Relaxed structures: CsTiBr3

A uniaxial stress strained CsTiBr3 along [1-100]. Positive strain is tensile. The atoms and the rest of the lattice relaxed, so that the only stress is the imposed one.

CsTiBr3 (P63/mmc), spin-polarized, unstable to distortion according to a learned potential, relaxed in PBE (VASP):
{"group": "P6_3/mmc", "cell": {"a": 7.979, "c": 6.022}, "sites": [["Br", "6h", 0.1606, 0.3212, 0.25], ["Cs", "2d", "1/3", "2/3", 0.75], ["Ti", "2a", 0, 0, 0]]}

CsTiBr3 (P63/mmc), +1% uniaxial strain along [1-100], spin-polarized, relaxed in PBE (VASP):
{"group": "Cmcm", "cell": {"a": 7.956, "b": 13.958, "c": 6.012}, "sites": [["Br", "4c", 0, 0.1594, 0.25], ["Br", "8g", 0.2415, 0.0798, 0.75], ["Cs", "4c", 0, 0.333, 0.75], ["Ti", "4a", 0, 0, 0]]}

CsTiBr3 (P63/mmc), +2% uniaxial strain along [1-100], spin-polarized, relaxed in PBE (VASP):
{"group": "Cmcm", "cell": {"a": 7.935, "b": 14.096, "c": 6.002}, "sites": [["Br", "4c", 0, 0.1582, 0.25], ["Br", "8g", 0.2421, 0.0792, 0.75], ["Cs", "4c", 0, 0.3328, 0.75], ["Ti", "4a", 0, 0, 0]]}

CsTiBr3 (P63/mmc), +3% uniaxial strain along [1-100], spin-polarized, relaxed in PBE (VASP):
{"group": "Cmcm", "cell": {"a": 7.916, "b": 14.235, "c": 5.992}, "sites": [["Br", "4c", 0, 0.157, 0.25], ["Br", "8g", 0.2427, 0.0786, 0.75], ["Cs", "4c", 0, 0.3327, 0.75], ["Ti", "4a", 0, 0, 0]]}

CsTiBr3 (P63/mmc), +3% uniaxial strain along [1-100], other dimensions held, spin-polarized, relaxed in PBE (VASP):
{"group": "Cmcm", "cell": {"a": 7.979, "b": 14.235, "c": 6.022}, "sites": [["Br", "4c", 0, 0.1567, 0.25], ["Br", "8g", 0.2408, 0.0785, 0.75], ["Cs", "4c", 0, 0.3331, 0.75], ["Ti", "4a", 0, 0, 0]]}
